Relaxed structures: K2AuP

In K2AuP, one Au atom in 8 was replaced by Hg or Pb. All runs used one cell of 32 atoms, in which the atoms and the lattice relaxed.

K2AuP (Cmcm), relaxed in r2SCAN (VASP):
{"group": "Cmcm", "cell": {"a": 9.767, "b": 7.408, "c": 6.203}, "sites": [["Au", "4a", 0, 0, 0], ["K", "8g", 0.1715, 0.354, 0.25], ["P", "4c", 0, 0.2473, 0.75]]}

Hg substituting for Au in K2AuP (Cmcm), 1 in 8, relaxed in r2SCAN (VASP):
{"group": "P2/m", "cell": {"a": 9.677, "b": 9.775, "c": 9.691, "beta": 101.64}, "sites": [["Au", "1e", 0.5, 0.5, 0], ["Au", "1f", 0, 0.5, 0.5], ["Au", "1g", 0.5, 0, 0.5], ["Au", "2m", 0.2509, 0, 0.2509], ["Au", "2n", 0.2498, 0.5, 0.7498], ["Hg", "1a", 0, 0, 0], ["K", "4o", 0.0536, 0.1739, 0.6895], ["K", "4o", 0.2008, 0.3304, 0.0545], ["K", "4o", 0.304, 0.3276, 0.4462], ["K", "4o", 0.4445, 0.1726, 0.7994], ["P", "2m", 0.2506, 0, 0.498], ["P", "2m", 0.2538, 0, 0.0016], ["P", "2n", 0.0011, 0.5, 0.7489], ["P", "2n", 0.4986, 0.5, 0.7515]]}

Hg substituting for Au in K2AuP (Cmcm), 1 in 8, relaxed in PBEsol (VASP):
{"group": "P2/m", "cell": {"a": 9.59, "b": 9.727, "c": 9.604, "beta": 101.97}, "sites": [["Au", "1e", 0.5, 0.5, 0], ["Au", "1f", 0, 0.5, 0.5], ["Au", "1g", 0.5, 0, 0.5], ["Au", "2m", 0.2521, 0, 0.2519], ["Au", "2n", 0.2499, 0.5, 0.7498], ["Hg", "1a", 0, 0, 0], ["K", "4o", 0.0535, 0.1747, 0.69], ["K", "4o", 0.2006, 0.3298, 0.0545], ["K", "4o", 0.304, 0.327, 0.4462], ["K", "4o", 0.4445, 0.1735, 0.7996], ["P", "2m", 0.2499, 0, 0.4998], ["P", "2m", 0.2552, 0, 0.0019], ["P", "2n", 0.0003, 0.5, 0.7497], ["P", "2n", 0.4996, 0.5, 0.7506]]}

Hg substituting for Au in K2AuP (Cmcm), 1 in 8, relaxed in LDA (SIESTA):
{"group": "P2/m", "cell": {"a": 9.421, "b": 9.477, "c": 9.425, "beta": 102.54}, "sites": [["Au", "1e", 0.5, 0.5, 0], ["Au", "1f", 0, 0.5, 0.5], ["Au", "1g", 0.5, 0, 0.5], ["Au", "2m", 0.249, 0, 0.2498], ["Au", "2n", 0.25, 0.5, 0.7498], ["Hg", "1a", 0, 0, 0], ["K", "4o", 0.054, 0.1751, 0.6908], ["K", "4o", 0.2004, 0.3292, 0.0544], ["K", "4o", 0.3036, 0.3266, 0.4462], ["K", "4o", 0.4454, 0.1738, 0.8001], ["P", "2m", 0.2461, 0, 0.5021], ["P", "2m", 0.257, 0, 0.9956], ["P", "2n", 0.0034, 0.5, 0.2459], ["P", "2n", 0.4965, 0.5, 0.2535]]}

Pb substituting for Au in K2AuP (Cmcm), 1 in 8, relaxed in r2SCAN (VASP):
32
Lattice="0 7.5614 6.042 0 -7.5944 6.075 9.9046 0 0" pbc="T T T"
Pb 9.165 0.005 0.011
K 3.312 -1.107 1.514
P 0.243 -1.99 1.626
K 6.56 -1.185 1.634
Au 5.007 -3.792 3.048
Au 0.047 -0.016 3.019
Au 4.866 3.786 3.032
K 3.226 1.092 4.52
P 9.865 1.844 4.53
K 8.04 4.729 4.482
P 4.86 5.656 4.538
K 1.816 -2.682 4.568
K 8.323 -2.694 4.568
P 5.041 -1.935 4.583
K 6.631 1.064 4.563
K 1.611 4.866 4.568
Au 4.958 3.775 6.042
Au 4.958 -3.798 6.096
Au 0.03 -0.011 6.069
P 4.86 -5.679 7.6
K 1.611 -4.889 7.57
P 9.865 -1.867 7.608
K 3.226 -1.114 7.618
K 6.631 -1.087 7.575
P 5.041 1.912 7.555
K 1.816 2.659 7.57
K 8.323 2.671 7.57
K 8.04 -4.752 7.656
Au 0.047 -0.007 9.119
K 6.56 1.162 10.504
P 0.243 1.967 10.512
K 3.312 1.084 10.624

Pb substituting for Au in K2AuP (Cmcm), 1 in 8, relaxed in PBEsol (VASP):
32
Lattice="0 7.514 5.9596 0 -7.55 5.9961 9.8496 0 0" pbc="T T T"
Pb 9.136 0.005 0.01
K 3.278 -1.1 1.496
P 4.836 1.892 1.5
P 0.24 -1.996 1.617
K 6.527 -1.171 1.605
Au 4.981 -3.77 3.008
Au 0.041 -0.025 2.992
Au 4.846 3.762 2.99
K 7.993 4.706 4.43
K 1.812 -2.67 4.507
K 8.265 -2.683 4.506
P 5.013 -1.91 4.521
K 3.204 1.082 4.461
K 6.604 1.054 4.501
P 9.809 1.846 4.471
K 1.61 4.834 4.507
P 4.836 5.632 4.481
Au 4.928 -3.775 6.013
Au 0.033 -0.013 5.988
Au 4.928 3.749 5.963
K 1.61 -4.86 7.47
K 7.993 -4.732 7.546
P 9.809 -1.872 7.505
K 3.204 -1.108 7.515
K 6.604 -1.08 7.475
P 5.013 1.884 7.456
K 1.812 2.644 7.47
K 8.265 2.657 7.47
Au 0.041 -0.001 8.984
K 6.527 1.145 10.371
P 0.24 1.97 10.359
K 3.278 1.074 10.48

Pb substituting for Au in K2AuP (Cmcm), 1 in 8, relaxed in LDA (SIESTA):
32
Lattice="0 7.3871 5.8399 0 -7.4377 5.8948 9.5894 0 0" pbc="T T T"
Pb 8.885 0.005 0.01
K 3.174 -1.087 1.48
P 4.724 1.802 1.467
K 6.347 -1.154 1.582
Au 0.037 -0.034 2.936
Au 4.723 3.698 2.93
Au 4.837 -3.714 2.958
P 0.21 -5.396 4.324
K 7.798 4.621 4.348
K 1.757 -2.618 4.441
K 8.019 -2.645 4.428
P 4.868 -1.83 4.447
K 6.448 1.036 4.406
K 3.129 1.051 4.384
P 9.565 1.861 4.384
K 1.591 4.747 4.414
Au 4.8 3.685 5.85
Au 4.8 -3.726 5.905
Au 0.043 -0.02 5.878
K 1.591 -4.788 7.341
K 6.448 -1.076 7.349
P 4.868 1.79 7.308
K 1.757 2.577 7.314
K 8.019 2.604 7.327
K 7.798 -4.662 7.407
P 9.565 -1.902 7.371
K 3.129 -1.092 7.371
P 0.21 5.355 7.431
Au 0.037 -0.007 8.819
K 6.347 1.113 10.173
P 4.724 -1.843 10.288
K 3.174 1.046 10.275
